Crystal record: Y2PBi (R-3m)

This crystal was derived from La2PBi (R-3m; itself made from LaBi by substitution) by replacing La by Y.

VASP relaxed the cell in PBEsol, with PBE PAW potentials (P, Y_sv, Bi_d), a 450 eV cutoff, Gaussian smearing of 0.1 eV. A copy was also relaxed with the machine-learned potential PET-OMAD-S, r2SCAN (VASP) and revPBE (GPAW).

Computing times, on virtual CPUs of a shared server
Method | k-points | One run
PBEsol (VASP) | 11×11×11 | not given
revPBE (GPAW) | 11×11×11 | 2.9 min on 8 CPUs
r2SCAN (VASP) | 11×11×11 | not given
PET-OMAD-S | n/a | under 1 s on 1 CPU
One run is the wall time to compute the 4-atom cell from scratch, at fixed geometry with those k-points, plus any analysis of its bands, orbitals and charges, which differs between methods.

The density of states is a broadened average over interpolated bands, and can be 20% or more from the value at the Fermi level itself. The formation energy's elemental references include orthorhombic P. The Fermi velocity is from interpolated bands, which at times puts it 10 to 20% too low.

Property | Method and value
Formation energy (eV/atom) | PBEsol gives −1.283, PET-OMAD-S gives −1.299, r2SCAN gives −1.468, revPBE gives −1.244
Volume per atom (Å³) | PBEsol gives 25.77, PET-OMAD-S gives 25.80, r2SCAN gives 26.86, revPBE gives 27.27
Bulk modulus (GPa) | PET-OMAD-S gives 73
Density of states at E_F (states/eV per atom) | PBEsol gives 0.26, r2SCAN gives 0.16, revPBE gives 0.25
Shear modulus (GPa) | PET-OMAD-S gives 42
Debye temperature from elasticity (K) | PET-OMAD-S gives 280
Highest phonon at Γ (cm⁻¹) | PET-OMAD-S gives 262
Mean Fermi velocity (10⁵ m/s) | PBEsol gives 5.9, r2SCAN gives 6.4, revPBE gives 5.8

It has no band gap in PBEsol, and the states at the Fermi level are mainly Y d and Bi p.

At 0 K, local-orbital PBE in the program CP2K finds no imaginary vibration at the zone centre.

{"space_group": "R-3m (No. 166, hexagonal axes)", "abc_angstrom": [4.117, 4.117, 21.07], "angles": [90, 90, 120], "sites": [["P", "3a", 0, 0, 0], ["Y", "6c", 0, 0, 0.2607], ["Bi", "3b", 0, 0, 0.5]]}